Sr2AuMnGe2 (Pnma)

The starting structure is that of LiSr2InGe2 (Pnma), with Li replaced by Mn, and In replaced by Au.

Method
VASP relaxed the atoms and the lattice in PBE, with PBE PAW potentials (Mn_pv, Ge_d, Sr_sv, Au), a 520 eV cutoff, Gaussian smearing of 0.1 eV and 4×6×2 k-points along the computed cell's own vectors. The spins are collinear and spin–orbit coupling is left out, so no moment has an orbital part. An atom's moment is the part within a sphere round it, so the atoms' moments needn't add up to the cell's. In a test, such moments on V to Ni lay typically 0.2 to 0.4 μB from measured ordered moments. In a test, a search of spin orders like the one below ended with antiparallel spins for three in four known antiferromagnets, and with parallel ones for seven in eight ferromagnets.

Computing times, on virtual CPUs of a shared Intel Xeon server
Method | k-points | Work | Runs | Total CPU time
PBE (VASP) | 4×6×2 | 1 cell of 24 atoms, relaxed | 12 | 30 h
A total includes any relaxation, mostly from another method's geometry, and further runs for band edges, spin states, other properties or references, whose cells and meshes can differ.

The PBE formation energy is against the pure elements, each relaxed by the same method, and has no fitted corrections. In a test on known compounds, such values lay typically 0.05 eV per atom from measured enthalpies, and over 0.18 in one case of ten. It doesn't show whether the crystal is stable against other compounds.

Structure
The crystal is orthorhombic (Pnma). Its 24-atom cell in POSCAR format:
Sr2AuMnGe2
1.0
7.0995 0 0
0 4.5491 0
0 0 17.4479
Mn Ge Sr Au
4 8 8 4
Direct
0.4948 0.25 0.5726
0.0052 0.75 0.0726
0.5052 0.75 0.4274
0.9948 0.25 0.9274
0.6721 0.75 0.5592
0.2688 0.75 0.1752
0.7312 0.25 0.8248
0.2312 0.25 0.6752
0.8279 0.25 0.0592
0.7688 0.75 0.3248
0.3279 0.25 0.4408
0.1721 0.75 0.9408
0.8511 0.25 0.443
0.3511 0.25 0.057
0.6489 0.75 0.943
0.0194 0.75 0.7719
0.5194 0.75 0.7281
0.1489 0.75 0.557
0.9806 0.25 0.2281
0.4806 0.25 0.2719
0.6508 0.75 0.1429
0.3492 0.25 0.8571
0.1508 0.75 0.3571
0.8492 0.25 0.6429

Spin moments in μB, in the same order of atoms:
PBE: 3.47 3.47 −3.47 −3.47 −0.03 −0.10 0.10 −0.10 −0.03 0.10 0.03 0.03 0.00 0.00 0.00 0.00 0.00 0.00 0.00 0.00 0.01 −0.01 −0.01 0.01

Results
Property | Method and value
Net spin moment of the 24-atom cell | PBE gives 0.00 μB
Formation energy | PBE gives −0.424 eV/atom
Volume | PBE gives 23.48 Å³ per atom

In PBE the state given has antiparallel spins that cancel, and no gap or one of under 0.1 eV. Its spins started with sizes of 4 μB on Mn. The crystal was first relaxed from a start with parallel spins, and two other patterns of signs were then tried at that geometry. The lower lay 34 meV per atom of Mn below the first state, so it was relaxed in its turn and is the one given. The first had parallel spins, with a net moment of 14.79 μB for this cell. An order that wasn't tried may lie lower. The relaxation kept the symmetry of the atoms and their starting spins. Any distortions of under 0.02 Å were then averaged out.